Relaxed structures: Ba2LaSbO6

Shear strain was applied to Ba2LaSbO6 between [1-100] and [11-20]. The strain is the decrease of the right angle between them, in hundredths of a radian. Indices refer to the conventional cell of the ordered crystal (R-3). Only the atoms relaxed in the strained cells.

Ba2LaSbO6 (R-3), +0.75% shear strain between [1-100] and [11-20], relaxed in r2SCAN (VASP):
{"group": "P-1", "cell": {"a": 6.079, "b": 6.086, "c": 6.093, "alpha": 60.72, "beta": 60.54, "gamma": 60.36}, "sites": [["Ba", "2i", 0.2505, 0.2516, 0.2529], ["La", "1a", 0, 0, 0], ["O", "2i", 0.2258, 0.3163, 0.7248], ["O", "2i", 0.2692, 0.779, 0.679], ["O", "2i", 0.3199, 0.7203, 0.2228], ["Sb", "1h", 0.5, 0.5, 0.5]]}

Ba2LaSbO6 (R-3), +0.75% shear strain between [1-100] and [11-20], relaxed in PBEsol (VASP):
{"group": "P-1", "cell": {"a": 6.04, "b": 6.047, "c": 6.054, "alpha": 60.92, "beta": 60.74, "gamma": 60.56}, "sites": [["Ba", "2i", 0.2512, 0.2525, 0.2536], ["La", "1a", 0, 0, 0], ["O", "2i", 0.2178, 0.3214, 0.7245], ["O", "2i", 0.2686, 0.7871, 0.6738], ["O", "2i", 0.3253, 0.7202, 0.2146], ["Sb", "1h", 0.5, 0.5, 0.5]]}

Ba2LaSbO6 (R-3), +1.5% shear strain between [1-100] and [11-20], relaxed in r2SCAN (VASP):
{"group": "P-1", "cell": {"a": 6.073, "b": 6.086, "c": 6.099, "alpha": 60.9, "beta": 60.54, "gamma": 60.18}, "sites": [["Ba", "2i", 0.2491, 0.2517, 0.254], ["La", "1a", 0, 0, 0], ["O", "2i", 0.2302, 0.3116, 0.7238], ["O", "2i", 0.2615, 0.7807, 0.6774], ["O", "2i", 0.3211, 0.714, 0.2221], ["Sb", "1h", 0.5, 0.5, 0.5]]}

Ba2LaSbO6 (R-3), +1.5% shear strain between [1-100] and [11-20], relaxed in PBEsol (VASP):
{"group": "P-1", "cell": {"a": 6.034, "b": 6.047, "c": 6.06, "alpha": 61.1, "beta": 60.74, "gamma": 60.38}, "sites": [["Ba", "2i", 0.2494, 0.2526, 0.2551], ["La", "1a", 0, 0, 0], ["O", "2i", 0.2221, 0.3167, 0.7228], ["O", "2i", 0.2602, 0.7885, 0.6725], ["O", "2i", 0.3269, 0.7141, 0.2137], ["Sb", "1h", 0.5, 0.5, 0.5]]}

Ba2LaSbO6 (R-3), +2.25% shear strain between [1-100] and [11-20], relaxed in r2SCAN (VASP):
{"group": "P-1", "cell": {"a": 6.066, "b": 6.076, "c": 6.106, "alpha": 89.62, "beta": 60.54, "gamma": 60.16}, "sites": [["Ba", "2i", 0.4986, 0.7491, 0.2562], ["La", "1a", 0, 0, 0], ["O", "2i", 0.025, 0.2222, 0.6806], ["O", "2i", 0.0332, 0.2911, 0.2198], ["O", "2i", 0.4588, 0.302, 0.284], ["Sb", "1g", 0, 0.5, 0.5]]}

Ba2LaSbO6 (R-3), +2.25% shear strain between [1-100] and [11-20], relaxed in PBEsol (VASP):
{"group": "P-1", "cell": {"a": 6.027, "b": 6.047, "c": 6.067, "alpha": 61.28, "beta": 60.74, "gamma": 60.2}, "sites": [["Ba", "2i", 0.2471, 0.2512, 0.2584], ["La", "1a", 0, 0, 0], ["O", "2i", 0.2312, 0.3069, 0.7087], ["O", "2i", 0.2429, 0.7831, 0.6782], ["O", "2i", 0.3329, 0.7126, 0.2088], ["Sb", "1h", 0.5, 0.5, 0.5]]}
